Relaxed structures: Fe4Co

Films of Fe4Co with (001) faces were cut to different thicknesses. Each has the bulk's composition, and bare surfaces. The in-plane lattice was held at the bulk's, and all atoms relaxed.

Fe4Co (I4/mmm), spin-polarized, relaxed in PBEsol (Quantum ESPRESSO):
{"group": "I4/mmm", "cell": {"a": 2.801, "c": 14.092}, "sites": [["Co", "2b", 0, 0, 0.5], ["Fe", "4e", 0, 0, 0.0992], ["Fe", "4e", 0, 0, 0.2995]]}

Fe4Co (I4/mmm), spin-polarized, relaxed in LDA (SIESTA):
{"group": "I4/mmm", "cell": {"a": 2.764, "c": 13.843}, "sites": [["Co", "2b", 0, 0, 0.5], ["Fe", "4e", 0, 0, 0.1003], ["Fe", "4e", 0, 0, 0.2995]]}

The (001) surface of Fe4Co (I4/mmm), 7.0 Å film, spin-polarized, relaxed in PBEsol (Quantum ESPRESSO):
5
Lattice="2.8013 0 0 0 2.8013 0 0 0 18.6388" pbc="T T F"
Fe 0 0 6.532
Fe 1.401 1.401 7.914
Co 0 0 9.319
Fe 1.401 1.401 10.725
Fe 0 0 12.106

The (001) surface of Fe4Co (I4/mmm), 7.0 Å film, spin-polarized, relaxed in LDA (SIESTA):
5
Lattice="2.7645 0 0 0 2.7645 0 0 0 18.6388" pbc="T T F"
Fe 0 0 6.577
Fe 1.382 1.382 7.927
Co 0 0 9.319
Fe 1.382 1.382 10.712
Fe 0 0 12.062

The (001) surface of Fe4Co (I4/mmm), 14.1 Å film, spin-polarized, relaxed in PBEsol (Quantum ESPRESSO) (doubtful):
10
Lattice="2.8013 0 0 0 2.8013 0 0 0 25.6697" pbc="T T F"
Fe 0 0 6.512
Fe 1.401 1.401 7.894
Co 0 0 9.323
Fe 1.401 1.401 10.707
Fe 0 0 12.138
Fe 1.401 1.401 13.532
Fe 0 0 14.963
Co 1.401 1.401 16.347
Fe 0 0 17.776
Fe 1.401 1.401 19.157

The (001) surface of Fe4Co (I4/mmm), 14.1 Å film, spin-polarized, relaxed in LDA (SIESTA):
10
Lattice="2.7645 0 0 0 2.7645 0 0 0 25.6697" pbc="T T F"
Fe 0 0 6.648
Fe 1.382 1.382 7.975
Co 0 0 9.4
Fe 1.382 1.382 10.758
Fe 0 0 12.155
Fe 1.382 1.382 13.515
Fe 0 0 14.911
Co 1.382 1.382 16.27
Fe 0 0 17.694
Fe 1.382 1.382 19.022

The (001) surface of Fe4Co (I4/mmm), 21.1 Å film, spin-polarized, relaxed in PBEsol (Quantum ESPRESSO):
15
Lattice="2.8013 0 0 0 2.8013 0 0 0 32.7006" pbc="T T F"
Fe 0 0 6.498
Fe 1.401 1.401 7.878
Co 0 0 9.307
Fe 1.401 1.401 10.689
Fe 0 0 12.122
Fe 1.401 1.401 13.519
Fe 0 0 14.948
Co 1.401 1.401 16.35
Fe 0 0 17.752
Fe 1.401 1.401 19.181
Fe 0 0 20.579
Fe 1.401 1.401 22.012
Co 0 0 23.393
Fe 1.401 1.401 24.823
Fe 0 0 26.202

The (001) surface of Fe4Co (I4/mmm), 21.1 Å film, spin-polarized, relaxed in LDA (SIESTA):
15
Lattice="2.7645 0 0 0 2.7645 0 0 0 32.7006" pbc="T T F"
Fe 0 0 6.695
Fe 1.382 1.382 8.023
Co 0 0 9.446
Fe 1.382 1.382 10.805
Fe 0 0 12.204
Fe 1.382 1.382 13.572
Fe 0 0 14.961
Co 1.382 1.382 16.35
Fe 0 0 17.74
Fe 1.382 1.382 19.129
Fe 0 0 20.496
Fe 1.382 1.382 21.895
Co 0 0 23.255
Fe 1.382 1.382 24.677
Fe 0 0 26.006
